Magnetic moments of Ti2CrFeO6 (P1)

The starting structure is that of MgMnTi2O6 (R3), with Mn replaced by Cr, and Mg replaced by Fe.

Method
VASP relaxed the atoms and the lattice in PBE+U, with PBE PAW potentials (O, Ti_pv, Cr_pv, Fe_pv), a 520 eV cutoff, Gaussian smearing of 0.05 eV, U = 3.7 eV on Cr d, U = 5.3 eV on Fe d and 5×5×5 k-points along the computed cell's own vectors. r2SCAN was run once at that geometry, with no U, from the same starting spins. Its potential for Cr has the 3p shell in the core. The spins are collinear and spin–orbit coupling is left out, so no moment has an orbital part. An atom's moment is the part within a sphere round it, so the atoms' moments needn't add up to the cell's. In a test, such moments on V to Ni lay typically 0.2 to 0.4 μB from measured ordered moments. In a test, a search of spin orders like the one below ended with antiparallel spins for three in four known antiferromagnets, and with parallel ones for seven in eight ferromagnets.

Computing times, on virtual CPUs of a shared server
Method | k-points | Work | Runs | Total CPU time
PBE+U (VASP) | 5×5×5 | 1 cell of 10 atoms, relaxed | 22 | 5.1 h
r2SCAN (VASP) | 5×5×5 | 1 cell of 10 atoms, fixed geometry | 1 | 44 min
A total includes any relaxation, mostly from another method's geometry, and further runs for band edges, spin states, other properties or references, whose cells and meshes can differ.

The PBE+U formation energy is against the pure elements, each relaxed by the same method but with no U on Cr or Fe. It includes the fitted corrections of Wang et al. (2021) that the Materials Project uses: −0.687 eV for each O, −1.999 eV for each Cr and −2.256 eV for each Fe. In a test on known compounds, such values lay typically 0.05 eV per atom from measured enthalpies, and over 0.18 in one case of ten. It doesn't show whether the crystal is stable against other compounds.

Structure
The crystal is triclinic, P1 (No. 1), with a = 5.100 Å, b = 5.149 Å, c = 5.522 Å, α = 115.5°, β = 90.2°, γ = 118.7°. These and the sites are of the conventional cell, and the computed one has 10 atoms.

Element | Site | Position | Spin moment in PBE+U (μB) | Spin moment in r2SCAN (μB)
O | 1a | 0.7877, 0.2245, 0.2524 | −0.03 | −0.05
O | 1a | 0.4435, 0.4889, 0.2513 | −0.03 | −0.06
O | 1a | 0.0700, 0.8537, 0.2789 | −0.01 | −0.03
O | 1a | 0.2048, 0.7595, 0.7301 | −0.02 | −0.04
O | 1a | 0.5599, 0.5039, 0.7267 | −0.03 | −0.04
O | 1a | 0.9343, 0.1555, 0.7228 | −0.03 | −0.04
Ti | 1a | 0.8567, 0.7118, 0.5582 | 0.03 | 0.08
Ti | 1a | 0.1478, 0.2911, 0.4340 | 0.06 | 0.13
Cr | 1a | 0.6512, 0.2946, 0.9401 | 3.67 | 3.56
Fe | 1a | 0.3615, 0.7170, 0.0596 | −3.72 | −3.59

Results
Net spin moment of the 10-atom cell: PBE+U gives 0.00 μB, r2SCAN gives 0.00 μB
Formation energy: PBE+U gives −2.802 eV/atom
Volume: PBE+U gives 11.07 Å³ per atom

In PBE+U the state given has antiparallel spins that cancel, and a gap at the computed k-points. Its spins started with sizes of 0.6 μB on some of the Ti, 4 μB on Cr and 5 μB on Fe. The crystal was first relaxed from a start with parallel spins, and two other patterns of signs were then tried at that geometry. The lower lay 12 meV per atom of Cr, Fe or Ti below the first state, so it was relaxed in its turn and was taken further. The first had parallel spins, with a net moment of 8.00 μB for this cell. An order that wasn't tried may lie lower. While the symmetry was kept, the lowest of these states had partly filled d levels and no gap. So it was relaxed again with no symmetry, which lets the d orbitals fill otherwise. That lowered it by 33 meV per atom, and gave the structure and values here. The orders weren't compared again. Any distortions of under 0.02 Å were then averaged out. The crystal started in the space group R3 and ended in P1. That change may belong to this one state at 0 K, and need not be seen in a sample.